Relaxed structures: Au13Ag3

One point defect at a time was put into Au13Ag3: Ag vacancy (next to 2 Ag and 10 Au); Au vacancy (site 1 of 7); Ag-on-Au antisite (site 7 of 7). The perfect cell has 32 atoms. Its lattice was held, and the atoms relaxed.

Au13Ag3 (Amm2), relaxed in r2SCAN:
{"group": "Amm2", "cell": {"a": 8.144, "b": 8.303, "c": 8.277}, "sites": [["Ag", "2a", 0, 0, 0.9999], ["Ag", "4c", 0.2497, 0, 0.2493], ["Au", "2a", 0, 0, 0.4979], ["Au", "2b", 0.5, 0, 0.0009], ["Au", "2b", 0.5, 0, 0.4984], ["Au", "4c", 0.2496, 0, 0.7505], ["Au", "4d", 0, 0.2492, 0.2492], ["Au", "4e", 0.5, 0.2491, 0.2496], ["Au", "8f", 0.2494, 0.2497, 0.9997]]}

Au13Ag3 (Amm2), relaxed in PBEsol:
{"group": "Amm2", "cell": {"a": 8.065, "b": 8.208, "c": 8.192}, "sites": [["Ag", "2a", 0, 0, 0.0001], ["Ag", "4c", 0.2497, 0, 0.2492], ["Au", "2a", 0, 0, 0.4981], ["Au", "2b", 0.5, 0, 0.0008], ["Au", "2b", 0.5, 0, 0.4985], ["Au", "4c", 0.2495, 0, 0.7504], ["Au", "4d", 0, 0.2493, 0.2493], ["Au", "4e", 0.5, 0.2493, 0.2496], ["Au", "8f", 0.2494, 0.2497, 0.9997]]}

A neutral Ag vacancy (next to 2 Ag and 10 Au) in Au13Ag3 (Amm2), 32-atom cell, relaxed in r2SCAN:
{"group": "Pmm2", "cell": {"a": 8.144, "b": 8.303, "c": 8.277}, "sites": [["Ag", "1b", 0, 0.5, 0.5009], ["Ag", "2e", 0.2428, 0, 0.2431], ["Ag", "2f", 0.2497, 0.5, 0.7496], ["Au", "1a", 0, 0, 0.4976], ["Au", "1b", 0, 0.5, 0.9984], ["Au", "1c", 0.5, 0, 0.0008], ["Au", "1c", 0.5, 0, 0.4966], ["Au", "1d", 0.5, 0.5, 0.5013], ["Au", "1d", 0.5, 0.5, 0.9976], ["Au", "2e", 0.2445, 0, 0.7563], ["Au", "2f", 0.251, 0.5, 0.2504], ["Au", "2g", 0, 0.2474, 0.753], ["Au", "2g", 0, 0.2491, 0.2472], ["Au", "2h", 0.5, 0.2472, 0.2479], ["Au", "2h", 0.5, 0.249, 0.7502], ["Au", "4i", 0.245, 0.2464, 0.9996], ["Au", "4i", 0.2492, 0.2486, 0.4998]]}

A neutral Ag vacancy (next to 2 Ag and 10 Au) in Au13Ag3 (Amm2), 32-atom cell, relaxed in PBEsol:
{"group": "Pmm2", "cell": {"a": 8.065, "b": 8.208, "c": 8.192}, "sites": [["Ag", "1b", 0, 0.5, 0.5008], ["Ag", "2e", 0.2435, 0, 0.2437], ["Ag", "2f", 0.2496, 0.5, 0.7497], ["Au", "1a", 0, 0, 0.4979], ["Au", "1b", 0, 0.5, 0.9983], ["Au", "1c", 0.5, 0, 0.0008], ["Au", "1c", 0.5, 0, 0.4973], ["Au", "1d", 0.5, 0.5, 0.5011], ["Au", "1d", 0.5, 0.5, 0.9979], ["Au", "2e", 0.2447, 0, 0.7558], ["Au", "2f", 0.2504, 0.5, 0.25], ["Au", "2g", 0, 0.2475, 0.7527], ["Au", "2g", 0, 0.2488, 0.2472], ["Au", "2h", 0.5, 0.2477, 0.2482], ["Au", "2h", 0.5, 0.249, 0.7503], ["Au", "4i", 0.2454, 0.2466, 0.9996], ["Au", "4i", 0.2492, 0.2487, 0.4998]]}

A neutral Au vacancy (site 1 of 7) in Au13Ag3 (Amm2), 32-atom cell, relaxed in r2SCAN:
{"group": "Pmm2", "cell": {"a": 8.144, "b": 8.303, "c": 8.277}, "sites": [["Ag", "1a", 0, 0, 0.0003], ["Ag", "1b", 0, 0.5, 0.4999], ["Ag", "2e", 0.2422, 0, 0.2555], ["Ag", "2f", 0.2493, 0.5, 0.749], ["Au", "1b", 0, 0.5, 0.9971], ["Au", "1c", 0.5, 0, 0.0028], ["Au", "1c", 0.5, 0, 0.4978], ["Au", "1d", 0.5, 0.5, 0.502], ["Au", "1d", 0.5, 0.5, 0.9978], ["Au", "2e", 0.2447, 0, 0.7439], ["Au", "2f", 0.2507, 0.5, 0.2508], ["Au", "2g", 0, 0.2459, 0.7446], ["Au", "2g", 0, 0.2481, 0.2526], ["Au", "2h", 0.5, 0.2479, 0.2513], ["Au", "2h", 0.5, 0.2494, 0.7489], ["Au", "4i", 0.2438, 0.246, 0.4997], ["Au", "4i", 0.2486, 0.2479, 0.9996]]}

A neutral Au vacancy (site 1 of 7) in Au13Ag3 (Amm2), 32-atom cell, relaxed in PBEsol:
{"group": "Pmm2", "cell": {"a": 8.065, "b": 8.208, "c": 8.192}, "sites": [["Ag", "1a", 0, 0, 0.0004], ["Ag", "1b", 0, 0.5, 0.5003], ["Ag", "2e", 0.2428, 0, 0.2551], ["Ag", "2f", 0.2492, 0.5, 0.7488], ["Au", "1b", 0, 0.5, 0.9976], ["Au", "1c", 0.5, 0, 0.002], ["Au", "1c", 0.5, 0, 0.498], ["Au", "1d", 0.5, 0.5, 0.5015], ["Au", "1d", 0.5, 0.5, 0.9981], ["Au", "2e", 0.2445, 0, 0.7441], ["Au", "2f", 0.25, 0.5, 0.2509], ["Au", "2g", 0, 0.2464, 0.7453], ["Au", "2g", 0, 0.248, 0.2526], ["Au", "2h", 0.5, 0.2481, 0.251], ["Au", "2h", 0.5, 0.2491, 0.7488], ["Au", "4i", 0.2444, 0.2462, 0.4996], ["Au", "4i", 0.2487, 0.248, 0.9996]]}

A neutral Ag-on-Au antisite (site 7 of 7) in Au13Ag3 (Amm2), 32-atom cell, relaxed in r2SCAN:
32
Lattice="0 0 -8.2775 0 -8.3028 0 -8.1441 0 0" pbc="T T T"
Au -4.072 0 -8.269
Au -8.143 -6.236 -6.214
Au -4.072 -6.235 -6.21
Au -2.033 -4.153 -6.207
Au -6.112 -4.145 -6.199
Au -8.141 -2.07 -6.211
Au -4.076 -2.07 -6.207
Ag -6.11 -0.003 -6.211
Ag -2.033 -0.001 -6.213
Au -8.14 -0.007 -4.155
Au -4.075 -0.005 -4.151
Au -6.112 -6.222 -4.141
Au -2.03 -6.224 -4.141
Ag 0.001 -4.15 -4.14
Au -4.078 -4.146 -4.133
Ag -6.111 -2.075 -4.141
Au -2.031 -2.08 -4.141
Au -2.033 -8.3 -2.063
Au -8.143 -6.22 -2.076
Au -4.072 -6.219 -2.074
Ag -2.034 -4.151 -2.076
Ag -6.111 -4.148 -2.077
Au -8.141 -2.082 -2.08
Au -4.076 -2.082 -2.077
Au -6.111 -0.005 -2.072
Au -6.112 -6.23 -0.002
Au -2.031 -6.23 -0.002
Au -4.072 -4.151 -0.014
Au 0 -4.151 -0.018
Au -6.113 -2.073 -0.003
Au -2.034 -2.072 -0.002
Ag 0.001 0 0

A neutral Ag-on-Au antisite (site 7 of 7) in Au13Ag3 (Amm2), 32-atom cell, relaxed in PBEsol:
32
Lattice="0 0 -8.1918 0 -8.2078 0 -8.0654 0 0" pbc="T T T"
Au -4.033 0 -8.185
Ag 0.001 0 -8.191
Au -8.064 -6.163 -6.148
Au -4.033 -6.162 -6.145
Au -6.053 -4.099 -6.137
Au -2.013 -4.105 -6.143
Au -8.063 -2.047 -6.146
Au -4.036 -2.047 -6.143
Ag -6.051 -0.003 -6.147
Ag -2.013 -0.001 -6.149
Au -6.053 -6.152 -4.098
Au -2.011 -6.153 -4.098
Ag -8.064 -4.102 -4.096
Au -4.037 -4.099 -4.091
Ag -6.052 -2.052 -4.099
Au -2.011 -2.055 -4.099
Au -8.061 -0.006 -4.11
Au -4.035 -0.005 -4.107
Au -8.064 -6.15 -2.054
Au -4.033 -6.149 -2.053
Ag -6.052 -4.1 -2.057
Ag -2.014 -4.103 -2.055
Au -8.063 -2.057 -2.057
Au -4.036 -2.057 -2.055
Au -6.052 -0.004 -2.05
Au -2.013 -8.206 -2.044
Au -6.053 -6.158 -0.003
Au -2.011 -6.159 -0.002
Au -4.033 -4.103 -0.013
Au 0 -4.103 -0.016
Au -6.054 -2.049 -0.003
Au -2.014 -2.049 -0.002
